Relaxed structures: PbZrO3

Shear strain was applied to PbZrO3 between [001] and [010]. The strain is the decrease of the right angle between them, in hundredths of a radian. Only the atoms relaxed in the strained cells.

PbZrO3 (Amm2), +1.12% shear strain between [001] and [010], relaxed in PBE (VASP):
{"group": "Pm", "cell": {"a": 4.221, "b": 4.165, "c": 4.269, "beta": 91.47}, "sites": [["O", "1a", 0.5547, 0, 0.4404], ["O", "1b", 0.0309, 0.5, 0.4369], ["O", "1b", 0.5583, 0.5, 0.9666], ["Pb", "1a", 0.9524, 0, 0.0547], ["Zr", "1b", 0.5107, 0.5, 0.4945]]}

PbZrO3 (Amm2), +2.25% shear strain between [001] and [010], relaxed in PBE (VASP):
{"group": "Pm", "cell": {"a": 4.197, "b": 4.165, "c": 4.293, "beta": 91.47}, "sites": [["O", "1a", 0.5521, 0, 0.4383], ["O", "1b", 0.0298, 0.5, 0.4343], ["O", "1b", 0.5559, 0.5, 0.9652], ["Pb", "1a", 0.9561, 0, 0.058], ["Zr", "1b", 0.5131, 0.5, 0.4972]]}

PbZrO3 (Amm2), +3.38% shear strain between [001] and [010], relaxed in PBE (VASP):
{"group": "Pm", "cell": {"a": 4.173, "b": 4.165, "c": 4.317, "beta": 91.47}, "sites": [["O", "1a", 0.5494, 0, 0.4364], ["O", "1b", 0.0288, 0.5, 0.4317], ["O", "1b", 0.5537, 0.5, 0.9638], ["Pb", "1a", 0.9599, 0, 0.0611], ["Zr", "1b", 0.5152, 0.5, 0.4999]]}
